Relaxed structures: WRuO4

The outermost plane of O on both faces of a (100) film of WRuO4 was replaced by S or Se. The film has 18 atoms in its cell. They relaxed, at the in-plane lattice that an earlier step gave it.

A (100) film of WRuO4, about 10 Å thick ({110} on the underlying tetragonal axes), relaxed in PBE:
18
Lattice="2.8249 0 0 0 6.9024 0 0 0 22.735" pbc="T T F"
O 1.412 3.451 6.461
O 0 1.344 7.662
O 0 5.558 7.662
Ru 0 3.451 7.755
W 1.412 0 8.108
O 1.412 3.451 9.43
O 1.412 0 9.907
Ru 0 0 11.367
O 0 2.029 11.367
W 1.412 3.451 11.367
O 0 4.873 11.367
O 1.412 0 12.828
O 1.412 3.451 13.305
W 1.412 0 14.627
Ru 0 3.451 14.98
O 0 1.344 15.073
O 0 5.558 15.073
O 1.412 3.451 16.274

A (100) film of WRuO4, about 10 Å thick ({110} on the underlying tetragonal axes), with S for the outermost O, spin-polarized, relaxed in PBE:
18
Lattice="2.8249 0 0 0 6.9024 0 0 0 22.8126" pbc="T T F"
S 1.412 3.451 6.009
O 0 1.334 7.686
Ru 0 3.451 7.722
O 0 5.569 7.686
W 1.412 0 8.153
O 1.412 3.451 9.479
O 1.412 0 9.95
Ru 0 0 11.406
O 0 2.032 11.406
W 1.412 3.451 11.406
O 0 4.87 11.406
O 1.412 0 12.863
O 1.412 3.451 13.333
W 1.412 0 14.66
O 0 1.334 15.126
Ru 0 3.451 15.091
O 0 5.569 15.126
S 1.412 3.451 16.804

A (100) film of WRuO4, about 10 Å thick ({110} on the underlying tetragonal axes), with Se for the outermost O, spin-polarized, relaxed in PBE:
18
Lattice="2.8249 0 0 0 6.9024 0 0 0 22.8126" pbc="T T F"
Se 1.412 3.451 5.823
O 0 1.338 7.69
Ru 0 3.451 7.734
O 0 5.564 7.69
W 1.412 0 8.15
O 1.412 3.451 9.479
O 1.412 0 9.948
Ru 0 0 11.406
O 0 2.031 11.406
W 1.412 3.451 11.406
O 0 4.871 11.406
O 1.412 0 12.865
O 1.412 3.451 13.334
W 1.412 0 14.662
O 0 1.338 15.122
Ru 0 3.451 15.078
O 0 5.564 15.122
Se 1.412 3.451 16.99
